Relaxed structures: TiReS4

In TiReS4, every S atom was replaced by Se or Te. Each began in the structure of TiReS4, and the atoms and the lattice relaxed within its symmetry.

TiReSe4 (P-3m1), held on the lattice of TiReS4, relaxed in rev-vdW-DF2 (VASP):
{"group": "P-3m1", "cell": {"a": 3.293, "c": 23.572}, "sites": [["Re", "2d", "1/3", "2/3", 0.6253], ["Se", "2d", "1/3", "2/3", 0.305], ["Se", "2d", "1/3", "2/3", 0.445], ["Se", "2d", "1/3", "2/3", 0.8049], ["Se", "2d", "1/3", "2/3", 0.9433], ["Ti", "2d", "1/3", "2/3", 0.125]]}
